Relaxed structures: TiTaW14

One point defect at a time was put into TiTaW14: W vacancy (site 3 of 6); W vacancy (site 5 of 6); He interstitial. The perfect cell has 32 atoms. Its lattice was held, and the atoms relaxed.

TiTaW14 (Cmmm), relaxed in r2SCAN:
{"group": "Cmmm", "cell": {"a": 6.336, "b": 8.991, "c": 8.972}, "sites": [["Ta", "2b", 0, 0.5, 0], ["Ti", "2a", 0, 0, 0], ["W", "2c", 0, 0.5, 0.5], ["W", "2d", 0, 0, 0.5], ["W", "4e", 0.25, 0.25, 0], ["W", "4f", 0.25, 0.25, 0.5], ["W", "8n", 0, 0.2493, 0.2498], ["W", "8o", 0.2493, 0, 0.2537]]}

TiTaW14 (Cmmm), relaxed in PBEsol:
{"group": "Cmmm", "cell": {"a": 6.301, "b": 8.952, "c": 8.926}, "sites": [["Ta", "2b", 0, 0.5, 0], ["Ti", "2a", 0, 0, 0], ["W", "2c", 0, 0.5, 0.5], ["W", "2d", 0, 0, 0.5], ["W", "4e", 0.25, 0.25, 0], ["W", "4f", 0.25, 0.25, 0.5], ["W", "8n", 0, 0.2494, 0.2497], ["W", "8o", 0.2492, 0, 0.2531]]}

A neutral W vacancy (site 3 of 6) in TiTaW14 (Cmmm), 32-atom cell, relaxed in r2SCAN:
{"group": "C2/m", "cell": {"a": 10.999, "b": 17.944, "c": 6.336, "beta": 125.17}, "sites": [["Ta", "4i", 0.2442, 0.5, 0.4988], ["Ti", "4i", 0.2434, 0.5, 0.9891], ["W", "2a", 0, 0, 0], ["W", "2b", 0, 0.5, 0], ["W", "2c", 0, 0, 0.5], ["W", "4e", 0.25, 0.25, 0], ["W", "4f", 0.25, 0.25, 0.5], ["W", "4g", 0, 0.2504, 0], ["W", "4h", 0, 0.2496, 0.5], ["W", "8j", 0.0004, 0.376, 0.7462], ["W", "8j", 0.0008, 0.1245, 0.7499], ["W", "8j", 0.248, 0.374, 0.2469], ["W", "8j", 0.2497, 0.3724, 0.7497]]}

A neutral W vacancy (site 3 of 6) in TiTaW14 (Cmmm), 32-atom cell, relaxed in PBEsol:
{"group": "C2/m", "cell": {"a": 10.947, "b": 17.851, "c": 6.301, "beta": 125.14}, "sites": [["Ta", "4i", 0.2441, 0.5, 0.4991], ["Ti", "4i", 0.2439, 0.5, 0.99], ["W", "2a", 0, 0, 0], ["W", "2b", 0, 0.5, 0], ["W", "2c", 0, 0, 0.5], ["W", "4e", 0.25, 0.25, 0], ["W", "4f", 0.25, 0.25, 0.5], ["W", "4g", 0, 0.2507, 0], ["W", "4h", 0, 0.2497, 0.5], ["W", "8j", 0.0004, 0.3761, 0.7462], ["W", "8j", 0.0007, 0.1245, 0.7499], ["W", "8j", 0.2481, 0.3742, 0.247], ["W", "8j", 0.2496, 0.3727, 0.7499]]}

A neutral W vacancy (site 5 of 6) in TiTaW14 (Cmmm), 32-atom cell, relaxed in r2SCAN:
31
Lattice="6.336 0 0 0 -8.9907 0 -3.168 4.4954 -8.9718" pbc="T T T"
Ti 0 0.003 -8.964
Ta 3.168 0.023 -8.96
Ta 0 4.487 -8.958
Ti 3.168 4.467 -8.962
W -1.566 2.246 -8.944
W 1.566 2.246 -8.944
W -1.567 -4.514 -6.693
W 1.567 -4.514 -6.693
W 3.168 -2.254 -6.727
W 0 -2.24 -6.73
W -1.555 0.021 -6.694
W 1.555 0.021 -6.694
W 3.168 2.256 -6.726
W 0 -4.509 -4.498
W 3.168 -4.506 -4.497
W 1.589 -2.247 -4.485
W 4.747 -2.247 -4.485
W 0 0.018 -4.5
W 3.168 0.012 -4.5
W -1.56 2.248 -4.514
W 1.56 2.248 -4.514
W 1.591 -4.495 -2.277
W 4.745 -4.495 -2.277
W 1.583 -0.002 -2.276
W 4.753 -0.002 -2.276
W 0 -6.751 -2.241
W 3.168 -6.739 -2.245
W 3.168 -2.253 -2.236
W 0 -2.24 -2.249
W 1.578 -6.742 -0.001
W 4.758 -6.742 -0.001

A neutral W vacancy (site 5 of 6) in TiTaW14 (Cmmm), 32-atom cell, relaxed in PBEsol:
31
Lattice="6.301 0 0 0 -8.9519 0 -3.1505 4.4759 -8.9257" pbc="T T T"
Ti 0 0.002 -8.919
Ta 3.151 0.02 -8.914
W -1.557 2.235 -8.897
W 1.557 2.235 -8.897
Ta 0 4.468 -8.911
Ti 3.151 4.452 -8.915
W -1.56 -4.495 -6.663
W 1.56 -4.495 -6.663
W 0 -2.232 -6.695
W 3.151 -2.243 -6.691
W -1.545 0.022 -6.666
W 1.545 0.022 -6.666
W 3.151 2.245 -6.692
W 0 -4.489 -4.474
W 3.151 -4.485 -4.474
W 1.579 -2.237 -4.46
W 4.722 -2.237 -4.46
W 0 0.017 -4.476
W 3.151 0.011 -4.478
W -1.551 2.239 -4.493
W 1.551 2.239 -4.493
W 1.583 -4.476 -2.261
W 4.719 -4.476 -2.261
W 1.573 -0.001 -2.259
W 4.728 -0.001 -2.259
W 0 -6.721 -2.231
W 3.151 -6.711 -2.239
W 0 -2.231 -2.231
W 3.151 -2.243 -2.223
W 1.571 -6.713 -0.002
W 4.73 -6.713 -0.002

A neutral He interstitial in TiTaW14 (Cmmm), 32-atom cell, relaxed in r2SCAN:
33
Lattice="6.336 0 0 0 -8.9907 0 -3.168 4.4954 -8.9718" pbc="T T T"
Ta 3.168 -0.058 -8.964
Ti 0 -0.009 -8.961
W -1.574 2.176 -8.964
W 1.574 2.176 -8.964
Ta 0 4.428 -8.964
W -1.478 -2.257 -8.94
W 1.478 -2.257 -8.94
Ti 3.168 4.28 -8.94
W -1.589 -4.536 -6.692
W 1.589 -4.536 -6.692
W 0 -2.276 -6.707
W 3.168 -2.288 -6.672
W -1.581 -0.04 -6.679
W 1.581 -0.04 -6.679
W 0 2.201 -6.716
W 3.168 2.198 -6.723
W 0 -4.524 -4.485
W 3.168 -4.541 -4.482
W 1.581 -2.289 -4.47
W 4.755 -2.289 -4.47
W 0 -0.05 -4.478
W 3.168 -0.035 -4.477
W 1.588 2.207 -4.49
W 4.748 2.207 -4.49
W 0 -6.762 -2.333
W 1.59 -4.538 -2.275
W 4.746 -4.538 -2.275
W 1.581 -0.041 -2.27
W 4.755 -0.041 -2.27
W 3.168 -6.774 -2.246
W 0 -2.295 -2.235
W 3.168 -2.297 -2.241
He 0 -7.517 -0.254
